Tetragonal ZrRhAg2 from first principles

The starting structure is a calculated one from the Alexandria database (agm003168070).

Structure relaxed by r2SCAN in our DFT code. Relaxed separately: the hybrid HSE06 (our DFT code).

Computing times, on virtual CPUs of a shared AMD EPYC server
Method | k-points | One run
r2SCAN (our DFT code) | 10×10×10 | 30 s on 1 CPU
MS2 (GPAW) | 10×10×10 | not given
HSE06 (our DFT code) | 8×8×8 | 30 s on 4 CPUs
PBEsol+DMFT (w2dynamics) | 14×14×14 | not given
One run is the wall time to compute the 4-atom cell from scratch, at fixed geometry with those k-points, plus any analysis of its bands, orbitals and charges, which differs between methods. DMFT's k-points and times are for primitive cells, which can have fewer atoms, and one run covers its bands and all the iterations of its loop.

The plasma energy is the unscreened one, from the bands' slopes on the Fermi surface, which was sampled on a fine grid of its own, and not on the k-mesh. It is not the plasmon's energy, which is shifted by transitions between bands. Among metals that have been measured, Drude fits to optical data mostly come within 10% of such values for simple and noble metals. They are up to about 40% lower for transition metals and their compounds, and lower still for strongly correlated ones. The mean over directions is a root mean square, and can be far from the value in any one direction: here the values in the basal plane and along c differ by a factor of up to 1.6. The resistivity is only the part that phonons cause in a perfect, ordered crystal, by the Boltzmann equation with harmonic phonons and no thermal expansion. In tests, half of 74 compounds measured 1.1 to 2 times r2SCAN's value, or 1.2 to 2.1 times PBEsol's, in part from their defects. A quarter measured more, carbides often several times as much, and a few about a third less than was computed. The mean over directions is the inverse of the mean conductivity, and is near a polycrystal's value. HSE06 tends to make a metal's bands too wide and its moments too large, so a GGA is often nearer to measurement.

Property | Method and value
Formation energy (eV/atom) | r2SCAN gives −0.356, HSE06 gives −0.407
Volume per atom (Å³) | r2SCAN gives 16.97, HSE06 gives 16.96
Resistivity from phonons at 300 K (mean over directions), in μΩ cm | r2SCAN gives 13.4
Drude plasma energy (mean over directions), in eV | r2SCAN gives 4.42

It has no band gap in r2SCAN. It has none in HSE06 either. The machine-learned potential SevenNet-l3i5 disagrees on the formation energy, giving −0.207 eV/atom. Dynamical mean-field theory (PBEsol+DMFT in w2dynamics; U = 4.5 eV and J = 0.67 eV on Rh d) describes the paramagnet at 600 K. Such results depend on U and J. The paramagnet is a Fermi liquid. It has a mass enhancement of 1.0 and no large unscreened d moment.

At 0 K, r2SCAN finds no imaginary vibration in a supercell of 256 atoms, though the machine-learned potential SevenNet-l3i5 finds it unstable, with imaginary vibration in a supercell of 32 atoms (down to 57i cm⁻¹).

The crystal is tetragonal (I4/mmm). Its primitive cell in fractional coordinates:
a, b, c = 3.841, 3.841, 5.341 Å; α, β, γ = 111.07°, 111.07°, 90°
Zr 0 0 0
Rh 0.5 0.5 0
Ag 0.75 0.25 0.5
Ag 0.25 0.75 0.5